Relaxed structures: SrPbTi2O6

The Pb and Sr atoms of SrPbTi2O6 were arranged in different patterns on the sites that they share. All patterns used one cell of 20 atoms with 4 of these sites, and the atoms and the lattice relaxed.

SrPbTi2O6 (P4/mmm), P4/mmm order with 67% unlike pairs, relaxed in PBEsol (GPAW) (doubtful: the cell's symmetry or starting geometry may have kept it from a lower structure):
{"group": "P4/mmm", "cell": {"a": 5.53, "c": 3.914}, "sites": [["O", "2f", 0, 0.5, 0], ["O", "4k", 0.2528, 0.2528, 0.5], ["Pb", "1a", 0, 0, 0], ["Sr", "1c", 0.5, 0.5, 0], ["Ti", "2e", 0, 0.5, 0.5]]}

SrPbTi2O6 (P4/mmm), P4/mmm order with 33% unlike pairs, relaxed in PBEsol (GPAW) (doubtful: the cell's symmetry or starting geometry may have kept it from a lower structure):
{"group": "P4/mmm", "cell": {"a": 3.91, "c": 7.827}, "sites": [["O", "1a", 0, 0, 0], ["O", "1b", 0, 0, 0.5], ["O", "4i", 0, 0.5, 0.2549], ["Pb", "1c", 0.5, 0.5, 0], ["Sr", "1d", 0.5, 0.5, 0.5], ["Ti", "2g", 0, 0, 0.2515]]}
